Computed properties of Ti2MoCo2IrSi3 (Pm)

Ti2MoCo2IrSi3 was derived from Ti2MoCo3Si3 (Amm2; itself made from TiCoSi by substitution) by replacing 33.3% of the Co by Ir in an ordered pattern.

How was it computed?
Structure relaxed by r2SCAN in the program VASP. Relaxed separately: PBEsol (VASP) and the machine-learned potential PET-OMat-S.

Computing times, on virtual CPUs of a shared Intel Xeon server
Method | k-points | One run
r2SCAN (VASP) | 10×7×7 | not given
r2SCAN (GPAW) | 10×7×7 | 7.3 min on 8 CPUs
PBEsol (VASP) | 10×7×7 | not given
TM (VASP) | 10×7×7 | not given
PET-OMat-S | n/a | under 1 s on 1 CPU
One run is the wall time to compute the 9-atom cell from scratch, at fixed geometry with those k-points, plus any analysis of its bands, orbitals and charges, which differs between methods.

The properties listed below are for a state with no moment on Co. The density of states is a broadened average over interpolated bands, and can be 20% or more from the value at the Fermi level itself.

Where are the atoms?
The crystal is monoclinic (Pm). Its primitive cell in JSON:
{"lattice_angstrom": [[3.6882, 0.0, 0.0], [0.0, 5.2423, 3.115], [0.0, -5.2073, 3.0564]], "species": ["Si", "Si", "Si", "Ti", "Ti", "Ir", "Co", "Co", "Mo"], "fractional": [[0.0, 0.3297, 0.6564], [0.0, 0.6634, 0.3506], [0.5, 0.9987, 0.9819], [0.5, 0.0031, 0.4266], [0.5, 0.4251, 0.0087], [0.0, 0.7543, 0.009], [0.0, 0.0074, 0.7522], [0.0, 0.2397, 0.2366], [0.5, 0.5785, 0.578]]}

What does the calculation predict?
Property | Method and value
Formation energy (eV/atom) | r2SCAN gives −0.714, PBEsol gives −0.790, PET-OMat-S gives −0.728
Volume per atom (Å³) | r2SCAN gives 13.21, PBEsol gives 13.05, PET-OMat-S gives 13.42
Bulk modulus (GPa) | PET-OMat-S gives 205
Density of states within 0.4 eV of E_F (states/eV per atom) | r2SCAN gives 0.68, PBEsol gives 0.76

It has no band gap in r2SCAN, and the states at the Fermi level are mainly Co d, Ti d and Mo d.

What is known of its stability?
At 0 K, PET-OMat-S finds no imaginary vibration in a supercell of 72 atoms.